Relaxed structures: Cs2NaNbOF5

In Cs2NaNbOF5, one Nb atom in 4 was replaced by V or Ta. All runs used one cell of 40 atoms, in which the atoms and the lattice relaxed.

Cs2NaNbOF5 (I4mm), relaxed in HSE06:
{"group": "I4mm", "cell": {"a": 6.375, "c": 8.814}, "sites": [["Cs", "4b", 0, 0.5, 0.4999], ["F", "2a", 0, 0, 0.5248], ["F", "8c", 0.2295, 0.2295, 0.744], ["Na", "2a", 0, 0, 0.2456], ["Nb", "2a", 0, 0, 0.768], ["O", "2a", 0, 0, 0.9682]]}

V substituting for Nb in Cs2NaNbOF5 (I4mm), 1 in 4, spin-polarized, relaxed in r2SCAN:
{"group": "I4mm", "cell": {"a": 8.898, "c": 17.445}, "sites": [["Cs", "8c", 0.246, 0.246, 0.7514], ["Cs", "8c", 0.2481, 0.2481, 0.9986], ["F", "2a", 0, 0, 0.261], ["F", "2a", 0, 0, 0.7659], ["F", "4b", 0, 0.5, 0.0106], ["F", "8d", 0, 0.2196, 0.8729], ["F", "8d", 0, 0.234, 0.3718], ["F", "8d", 0, 0.2665, 0.1214], ["F", "8d", 0, 0.2669, 0.6214], ["Na", "2a", 0, 0, 0.1264], ["Na", "2a", 0, 0, 0.624], ["Na", "4b", 0, 0.5, 0.3737], ["Nb", "2a", 0, 0, 0.3834], ["Nb", "4b", 0, 0.5, 0.1336], ["O", "2a", 0, 0, 0.4852], ["O", "2a", 0, 0, 0.9779], ["O", "4b", 0, 0.5, 0.2355], ["V", "2a", 0, 0, 0.8838]]}

V substituting for Nb in Cs2NaNbOF5 (I4mm), 1 in 4, spin-polarized, relaxed in PBEsol:
{"group": "I4mm", "cell": {"a": 8.855, "c": 17.386}, "sites": [["Cs", "8c", 0.2445, 0.2445, 0.7523], ["Cs", "8c", 0.2461, 0.2461, 0.9977], ["F", "2a", 0, 0, 0.2613], ["F", "2a", 0, 0, 0.7643], ["F", "4b", 0, 0.5, 0.0111], ["F", "8d", 0, 0.2222, 0.8731], ["F", "8d", 0, 0.2326, 0.3716], ["F", "8d", 0, 0.2683, 0.1216], ["F", "8d", 0, 0.2685, 0.6214], ["Na", "2a", 0, 0, 0.1236], ["Na", "2a", 0, 0, 0.6236], ["Na", "4b", 0, 0.5, 0.3737], ["Nb", "2a", 0, 0, 0.3832], ["Nb", "4b", 0, 0.5, 0.1335], ["O", "2a", 0, 0, 0.4854], ["O", "2a", 0, 0, 0.9801], ["O", "4b", 0, 0.5, 0.2358], ["V", "2a", 0, 0, 0.8838]]}

V substituting for Nb in Cs2NaNbOF5 (I4mm), 1 in 4, spin-polarized, relaxed in HSE06:
{"group": "I4mm", "cell": {"a": 8.971, "c": 17.622}, "sites": [["Cs", "8c", 0.2453, 0.2453, 0.7516], ["Cs", "8c", 0.2482, 0.2482, 0.9989], ["F", "2a", 0, 0, 0.2624], ["F", "2a", 0, 0, 0.7667], ["F", "4b", 0, 0.5, 0.0119], ["F", "8d", 0, 0.217, 0.8729], ["F", "8d", 0, 0.2314, 0.3718], ["F", "8d", 0, 0.2689, 0.1214], ["F", "8d", 0, 0.2694, 0.6215], ["Na", "2a", 0, 0, 0.1282], ["Na", "2a", 0, 0, 0.6225], ["Na", "4b", 0, 0.5, 0.3729], ["Nb", "2a", 0, 0, 0.3835], ["Nb", "4b", 0, 0.5, 0.1337], ["O", "2a", 0, 0, 0.4836], ["O", "2a", 0, 0, 0.9758], ["O", "4b", 0, 0.5, 0.234], ["V", "2a", 0, 0, 0.8839]]}

Ta substituting for Nb in Cs2NaNbOF5 (I4mm), 1 in 4, relaxed in r2SCAN (doubtful: two programs disagree under PBEsol):
{"group": "I4mm", "cell": {"a": 8.946, "c": 17.48}, "sites": [["Cs", "8c", 0.2463, 0.2463, 0.2477], ["Cs", "8c", 0.2475, 0.2475, 0.5019], ["F", "2a", 0, 0, 0.2612], ["F", "2a", 0, 0, 0.7624], ["F", "4b", 0, 0.5, 0.011], ["F", "8d", 0, 0.2247, 0.8711], ["F", "8d", 0, 0.2348, 0.3722], ["F", "8d", 0, 0.2657, 0.6225], ["F", "8d", 0, 0.2659, 0.1217], ["Na", "2a", 0, 0, 0.122], ["Na", "2a", 0, 0, 0.6236], ["Na", "4b", 0, 0.5, 0.3734], ["Nb", "2a", 0, 0, 0.3841], ["Nb", "4b", 0, 0.5, 0.1342], ["O", "2a", 0, 0, 0.4859], ["O", "2a", 0, 0, 0.9848], ["O", "4b", 0, 0.5, 0.2361], ["Ta", "2a", 0, 0, 0.8827]]}

Ta substituting for Nb in Cs2NaNbOF5 (I4mm), 1 in 4, relaxed in PBEsol (doubtful: two programs disagree under PBEsol):
{"group": "I4mm", "cell": {"a": 8.905, "c": 17.42}, "sites": [["Cs", "8c", 0.2465, 0.2465, 0.2477], ["Cs", "8c", 0.2478, 0.2478, 0.5017], ["F", "2a", 0, 0, 0.2614], ["F", "2a", 0, 0, 0.7622], ["F", "4b", 0, 0.5, 0.0113], ["F", "8d", 0, 0.2262, 0.871], ["F", "8d", 0, 0.2337, 0.3721], ["F", "8d", 0, 0.2666, 0.6223], ["F", "8d", 0, 0.2667, 0.1218], ["Na", "2a", 0, 0, 0.1216], ["Na", "2a", 0, 0, 0.6234], ["Na", "4b", 0, 0.5, 0.3731], ["Nb", "2a", 0, 0, 0.3842], ["Nb", "4b", 0, 0.5, 0.1342], ["O", "2a", 0, 0, 0.4865], ["O", "2a", 0, 0, 0.9856], ["O", "4b", 0, 0.5, 0.2365], ["Ta", "2a", 0, 0, 0.8827]]}

Ta substituting for Nb in Cs2NaNbOF5 (I4mm), 1 in 4, relaxed in HSE06:
{"group": "I4mm", "cell": {"a": 9.041, "c": 17.627}, "sites": [["Cs", "8c", 0.2428, 0.2428, 0.2456], ["Cs", "8c", 0.2438, 0.2438, 0.5041], ["F", "2a", 0, 0, 0.2624], ["F", "2a", 0, 0, 0.7642], ["F", "4b", 0, 0.5, 0.0121], ["F", "8d", 0, 0.2169, 0.8711], ["F", "8d", 0, 0.2344, 0.3725], ["F", "8d", 0, 0.2667, 0.623], ["F", "8d", 0, 0.2668, 0.1214], ["Na", "2a", 0, 0, 0.121], ["Na", "2a", 0, 0, 0.623], ["Na", "4b", 0, 0.5, 0.3721], ["Nb", "2a", 0, 0, 0.3846], ["Nb", "4b", 0, 0.5, 0.1347], ["O", "2a", 0, 0, 0.4852], ["O", "2a", 0, 0, 0.9824], ["O", "4b", 0, 0.5, 0.2355], ["Ta", "2a", 0, 0, 0.8821]]}
